Relaxed structures: Mn3Ga

Films of Mn3Ga with (0001) faces were cut to different thicknesses. Each has the bulk's composition, and bare surfaces. The in-plane lattice was held at the bulk's, and all atoms relaxed.

Mn3Ga (P63/mmc), spin-polarized, relaxed in LDA (VASP):
{"group": "P6_3/mmc", "cell": {"a": 4.987, "c": 4.05}, "sites": [["Ga", "2c", "1/3", "2/3", 0.25], ["Mn", "6h", 0.1615, 0.323, 0.75]]}

The (0001) surface of Mn3Ga (P63/mmc), 4.0 Å film, spin-polarized, relaxed in LDA (VASP):
8
Lattice="4.9866 0 0 -2.4933 4.3185 0 0 0 15.0242" pbc="T T F"
Ga 2.493 1.439 6.253
Mn 0 1.341 6.593
Mn -1.332 3.648 6.593
Mn 1.332 3.648 6.593
Mn 1.162 0.671 8.432
Mn 3.825 0.671 8.432
Mn 2.493 2.977 8.432
Ga 0 2.879 8.772

The (0001) surface of Mn3Ga (P63/mmc), 6.1 Å film, spin-polarized, relaxed in LDA (VASP):
12
Lattice="4.9866 0 0 -2.4933 4.3185 0 0 0 17.0484" pbc="T T F"
Ga 2.493 1.439 6.195
Mn 0 1.319 6.604
Mn -1.351 3.659 6.604
Mn 1.351 3.659 6.604
Mn 1.321 0.763 8.524
Mn 3.666 0.763 8.524
Mn 2.493 2.793 8.524
Ga 0 2.879 8.524
Mn 0 1.319 10.444
Mn -1.351 3.659 10.444
Mn 1.351 3.659 10.444
Ga 2.493 1.439 10.853

The (0001) surface of Mn3Ga (P63/mmc), 8.1 Å film, spin-polarized, relaxed in LDA (VASP):
16
Lattice="4.9866 0 0 -2.4933 4.3185 0 0 0 19.0726" pbc="T T F"
Ga 2.493 1.439 6.216
Mn 0 1.312 6.596
Mn -1.357 3.662 6.596
Mn 1.357 3.662 6.596
Mn 1.254 0.724 8.471
Mn 3.733 0.724 8.471
Ga 0 2.879 8.537
Mn 2.493 2.871 8.471
Ga 2.493 1.439 10.536
Mn 0 1.448 10.601
Mn -1.239 3.595 10.601
Mn 1.239 3.595 10.601
Mn 1.136 0.656 12.477
Mn 3.85 0.656 12.477
Mn 2.493 3.006 12.477
Ga 0 2.879 12.856
